Relaxed structures: Ga2Al3AsSb4

A uniaxial stress strained Ga2Al3AsSb4 along [010]. Positive strain is tensile. Indices refer to the conventional cell of the ordered crystal (Cm). The atoms and the rest of the lattice relaxed, so that the only stress is the imposed one.

Ga2Al3AsSb4 (Cm), relaxed in HSE06 (VASP):
{"group": "Cm", "cell": {"a": 22.29, "b": 4.291, "c": 6.057, "beta": 105.75}, "sites": [["Al", "2a", 0.1996, 0, 0.1939], ["Al", "2a", 0.3072, 0.5, 0.7998], ["Al", "2a", 0.4927, 0.5, 0.9851], ["As", "2a", 0.3999, 0.5, 0.65], ["Ga", "2a", 0.1002, 0.5, 0.5945], ["Ga", "2a", 0.4003, 0, 0.4242], ["Sb", "2a", 0.0968, 0, 0.8458], ["Sb", "2a", 0.2028, 0.5, 0.4534], ["Sb", "2a", 0.3032, 0, 0.0546], ["Sb", "2a", 0.4973, 0, 0.2486]]}

Ga2Al3AsSb4 (Cm), relaxed in PBEsol (VASP):
{"group": "Cm", "cell": {"a": 22.248, "b": 4.289, "c": 6.038, "beta": 105.72}, "sites": [["Al", "2a", 0.1995, 0, 0.1938], ["Al", "2a", 0.3074, 0.5, 0.8001], ["Al", "2a", 0.4925, 0.5, 0.9848], ["As", "2a", 0.3999, 0.5, 0.648], ["Ga", "2a", 0.1001, 0.5, 0.5945], ["Ga", "2a", 0.4005, 0, 0.4248], ["Sb", "2a", 0.0966, 0, 0.8447], ["Sb", "2a", 0.2026, 0.5, 0.4542], ["Sb", "2a", 0.3036, 0, 0.0557], ["Sb", "2a", 0.4973, 0, 0.2493]]}

Ga2Al3AsSb4 (Cm), -2% uniaxial strain along [010], relaxed in HSE06 (VASP):
{"group": "Cm", "cell": {"a": 22.317, "b": 4.206, "c": 6.109, "beta": 105.87}, "sites": [["Al", "2a", 0.1996, 0, 0.1921], ["Al", "2a", 0.3072, 0.5, 0.7984], ["Al", "2a", 0.4928, 0.5, 0.9837], ["As", "2a", 0.3999, 0.5, 0.6512], ["Ga", "2a", 0.1002, 0.5, 0.5928], ["Ga", "2a", 0.4003, 0, 0.4233], ["Sb", "2a", 0.0968, 0, 0.8469], ["Sb", "2a", 0.2028, 0.5, 0.455], ["Sb", "2a", 0.3033, 0, 0.0564], ["Sb", "2a", 0.4972, 0, 0.2502]]}

Ga2Al3AsSb4 (Cm), -2% uniaxial strain along [010], relaxed in PBEsol (VASP):
{"group": "Cm", "cell": {"a": 22.277, "b": 4.203, "c": 6.093, "beta": 105.84}, "sites": [["Al", "2a", 0.1995, 0, 0.1918], ["Al", "2a", 0.3073, 0.5, 0.7986], ["Al", "2a", 0.4925, 0.5, 0.9834], ["As", "2a", 0.3999, 0.5, 0.6494], ["Ga", "2a", 0.1001, 0.5, 0.5927], ["Ga", "2a", 0.4005, 0, 0.4238], ["Sb", "2a", 0.0966, 0, 0.8459], ["Sb", "2a", 0.2026, 0.5, 0.4558], ["Sb", "2a", 0.3037, 0, 0.0576], ["Sb", "2a", 0.4973, 0, 0.2511]]}

Ga2Al3AsSb4 (Cm), -2% uniaxial strain along [010], relaxed in r2SCAN (VASP):
{"group": "Cm", "cell": {"a": 22.328, "b": 4.212, "c": 6.107, "beta": 105.85}, "sites": [["Al", "2a", 0.0074, 0, 0.0168], ["Al", "2a", 0.1927, 0, 0.2016], ["Al", "2a", 0.3004, 0.5, 0.8079], ["As", "2a", 0.1001, 0, 0.3492], ["Ga", "2a", 0.0995, 0.5, 0.5761], ["Ga", "2a", 0.3999, 0, 0.4073], ["Sb", "2a", 0.0028, 0.5, 0.7496], ["Sb", "2a", 0.1965, 0.5, 0.943], ["Sb", "2a", 0.2974, 0, 0.5448], ["Sb", "2a", 0.4033, 0.5, 0.1537]]}

Ga2Al3AsSb4 (Cm), -1% uniaxial strain along [010], relaxed in HSE06 (VASP):
{"group": "Cm", "cell": {"a": 22.305, "b": 4.249, "c": 6.083, "beta": 105.81}, "sites": [["Al", "2a", 0.1996, 0, 0.193], ["Al", "2a", 0.3072, 0.5, 0.7991], ["Al", "2a", 0.4928, 0.5, 0.9844], ["As", "2a", 0.3999, 0.5, 0.6506], ["Ga", "2a", 0.1002, 0.5, 0.5937], ["Ga", "2a", 0.4003, 0, 0.4238], ["Sb", "2a", 0.0968, 0, 0.8463], ["Sb", "2a", 0.2028, 0.5, 0.4542], ["Sb", "2a", 0.3032, 0, 0.0555], ["Sb", "2a", 0.4972, 0, 0.2494]]}

Ga2Al3AsSb4 (Cm), -1% uniaxial strain along [010], relaxed in PBEsol (VASP):
{"group": "Cm", "cell": {"a": 22.262, "b": 4.246, "c": 6.066, "beta": 105.78}, "sites": [["Al", "2a", 0.1995, 0, 0.1928], ["Al", "2a", 0.3074, 0.5, 0.7994], ["Al", "2a", 0.4925, 0.5, 0.9841], ["As", "2a", 0.3999, 0.5, 0.6487], ["Ga", "2a", 0.1001, 0.5, 0.5936], ["Ga", "2a", 0.4005, 0, 0.4243], ["Sb", "2a", 0.0966, 0, 0.8452], ["Sb", "2a", 0.2026, 0.5, 0.455], ["Sb", "2a", 0.3036, 0, 0.0567], ["Sb", "2a", 0.4973, 0, 0.2502]]}

Ga2Al3AsSb4 (Cm), -1% uniaxial strain along [010], relaxed in r2SCAN (VASP):
{"group": "Cm", "cell": {"a": 22.314, "b": 4.255, "c": 6.081, "beta": 105.79}, "sites": [["Al", "2a", 0.1996, 0, 0.1931], ["Al", "2a", 0.3073, 0.5, 0.7992], ["Al", "2a", 0.4926, 0.5, 0.9839], ["As", "2a", 0.3999, 0.5, 0.6503], ["Ga", "2a", 0.1001, 0.5, 0.5936], ["Ga", "2a", 0.4005, 0, 0.4243], ["Sb", "2a", 0.0967, 0, 0.8457], ["Sb", "2a", 0.2026, 0.5, 0.4545], ["Sb", "2a", 0.3035, 0, 0.0561], ["Sb", "2a", 0.4973, 0, 0.2495]]}

Ga2Al3AsSb4 (Cm), +1% uniaxial strain along [010], relaxed in HSE06 (VASP):
{"group": "Cm", "cell": {"a": 22.277, "b": 4.334, "c": 6.031, "beta": 105.69}, "sites": [["Al", "2a", 0.0073, 0, 0.0143], ["Al", "2a", 0.1928, 0, 0.1994], ["Al", "2a", 0.3004, 0.5, 0.8051], ["As", "2a", 0.1001, 0, 0.3505], ["Ga", "2a", 0.0997, 0.5, 0.5754], ["Ga", "2a", 0.3998, 0, 0.4046], ["Sb", "2a", 0.0027, 0.5, 0.7522], ["Sb", "2a", 0.1969, 0.5, 0.9463], ["Sb", "2a", 0.2972, 0, 0.5473], ["Sb", "2a", 0.4032, 0.5, 0.1548]]}

Ga2Al3AsSb4 (Cm), +1% uniaxial strain along [010], relaxed in PBEsol (VASP):
{"group": "Cm", "cell": {"a": 22.234, "b": 4.331, "c": 6.01, "beta": 105.65}, "sites": [["Al", "2a", 0.1995, 0, 0.1947], ["Al", "2a", 0.3074, 0.5, 0.8009], ["Al", "2a", 0.4924, 0.5, 0.9856], ["As", "2a", 0.3999, 0.5, 0.6473], ["Ga", "2a", 0.1001, 0.5, 0.5954], ["Ga", "2a", 0.4005, 0, 0.4253], ["Sb", "2a", 0.0966, 0, 0.8441], ["Sb", "2a", 0.2026, 0.5, 0.4534], ["Sb", "2a", 0.3035, 0, 0.0548], ["Sb", "2a", 0.4974, 0, 0.2485]]}

Ga2Al3AsSb4 (Cm), +1% uniaxial strain along [010], relaxed in r2SCAN (VASP):
{"group": "Cm", "cell": {"a": 22.289, "b": 4.341, "c": 6.027, "beta": 105.67}, "sites": [["Al", "2a", 0.1996, 0, 0.195], ["Al", "2a", 0.3074, 0.5, 0.8006], ["Al", "2a", 0.4925, 0.5, 0.9852], ["As", "2a", 0.3999, 0.5, 0.649], ["Ga", "2a", 0.1001, 0.5, 0.5954], ["Ga", "2a", 0.4004, 0, 0.4249], ["Sb", "2a", 0.0968, 0, 0.8447], ["Sb", "2a", 0.2026, 0.5, 0.453], ["Sb", "2a", 0.3034, 0, 0.0542], ["Sb", "2a", 0.4973, 0, 0.2479]]}

Ga2Al3AsSb4 (Cm), +2% uniaxial strain along [010], relaxed in HSE06 (VASP):
{"group": "Cm", "cell": {"a": 22.26, "b": 4.377, "c": 6.004, "beta": 105.63}, "sites": [["Al", "2a", 0.0073, 0, 0.0136], ["Al", "2a", 0.1928, 0, 0.1987], ["Al", "2a", 0.3004, 0.5, 0.8042], ["As", "2a", 0.1001, 0, 0.3511], ["Ga", "2a", 0.0998, 0.5, 0.575], ["Ga", "2a", 0.3998, 0, 0.4038], ["Sb", "2a", 0.0027, 0.5, 0.753], ["Sb", "2a", 0.1969, 0.5, 0.9472], ["Sb", "2a", 0.2972, 0, 0.5481], ["Sb", "2a", 0.4032, 0.5, 0.1553]]}

Ga2Al3AsSb4 (Cm), +2% uniaxial strain along [010], relaxed in PBEsol (VASP):
{"group": "Cm", "cell": {"a": 22.221, "b": 4.374, "c": 5.98, "beta": 105.58}, "sites": [["Al", "2a", 0.1995, 0, 0.1957], ["Al", "2a", 0.3075, 0.5, 0.8017], ["Al", "2a", 0.4924, 0.5, 0.9862], ["As", "2a", 0.3999, 0.5, 0.6466], ["Ga", "2a", 0.1001, 0.5, 0.5963], ["Ga", "2a", 0.4005, 0, 0.4258], ["Sb", "2a", 0.0966, 0, 0.8435], ["Sb", "2a", 0.2026, 0.5, 0.4527], ["Sb", "2a", 0.3035, 0, 0.0538], ["Sb", "2a", 0.4974, 0, 0.2476]]}

Ga2Al3AsSb4 (Cm), +2% uniaxial strain along [010], relaxed in r2SCAN (VASP):
{"group": "Cm", "cell": {"a": 22.278, "b": 4.384, "c": 6.0, "beta": 105.6}, "sites": [["Al", "2a", 0.1996, 0, 0.1959], ["Al", "2a", 0.3074, 0.5, 0.8013], ["Al", "2a", 0.4925, 0.5, 0.9859], ["As", "2a", 0.3999, 0.5, 0.6485], ["Ga", "2a", 0.1001, 0.5, 0.5963], ["Ga", "2a", 0.4004, 0, 0.4253], ["Sb", "2a", 0.0968, 0, 0.8442], ["Sb", "2a", 0.2026, 0.5, 0.4522], ["Sb", "2a", 0.3033, 0, 0.0533], ["Sb", "2a", 0.4974, 0, 0.2471]]}

Ga2Al3AsSb4 (Cm), +2% uniaxial strain along [010], other dimensions held, relaxed in HSE06 (VASP):
{"group": "Cm", "cell": {"a": 22.29, "b": 4.377, "c": 6.057, "beta": 105.76}, "sites": [["Al", "2a", 0.0072, 0, 0.0136], ["Al", "2a", 0.1928, 0, 0.1988], ["Al", "2a", 0.3004, 0.5, 0.8043], ["As", "2a", 0.1001, 0, 0.3506], ["Ga", "2a", 0.0998, 0.5, 0.5752], ["Ga", "2a", 0.3998, 0, 0.4039], ["Sb", "2a", 0.0027, 0.5, 0.7529], ["Sb", "2a", 0.1969, 0.5, 0.9471], ["Sb", "2a", 0.2972, 0, 0.5481], ["Sb", "2a", 0.4031, 0.5, 0.1554]]}

Ga2Al3AsSb4 (Cm), +2% uniaxial strain along [010], other dimensions held, relaxed in PBEsol (VASP):
{"group": "Cm", "cell": {"a": 22.248, "b": 4.374, "c": 6.038, "beta": 105.72}, "sites": [["Al", "2a", 0.1995, 0, 0.1957], ["Al", "2a", 0.3074, 0.5, 0.8016], ["Al", "2a", 0.4925, 0.5, 0.9863], ["As", "2a", 0.3999, 0.5, 0.6472], ["Ga", "2a", 0.1001, 0.5, 0.5962], ["Ga", "2a", 0.4004, 0, 0.4255], ["Sb", "2a", 0.0967, 0, 0.8434], ["Sb", "2a", 0.2026, 0.5, 0.4526], ["Sb", "2a", 0.3035, 0, 0.0539], ["Sb", "2a", 0.4974, 0, 0.2477]]}

Ga2Al3AsSb4 (Cm), +2% uniaxial strain along [010], other dimensions held, relaxed in r2SCAN (VASP):
{"group": "Cm", "cell": {"a": 22.302, "b": 4.384, "c": 6.054, "beta": 105.73}, "sites": [["Al", "2a", 0.1996, 0, 0.1958], ["Al", "2a", 0.3073, 0.5, 0.8013], ["Al", "2a", 0.4926, 0.5, 0.9859], ["As", "2a", 0.3999, 0.5, 0.6491], ["Ga", "2a", 0.1001, 0.5, 0.5959], ["Ga", "2a", 0.4004, 0, 0.4253], ["Sb", "2a", 0.0968, 0, 0.844], ["Sb", "2a", 0.2026, 0.5, 0.4521], ["Sb", "2a", 0.3033, 0, 0.0534], ["Sb", "2a", 0.4973, 0, 0.2472]]}
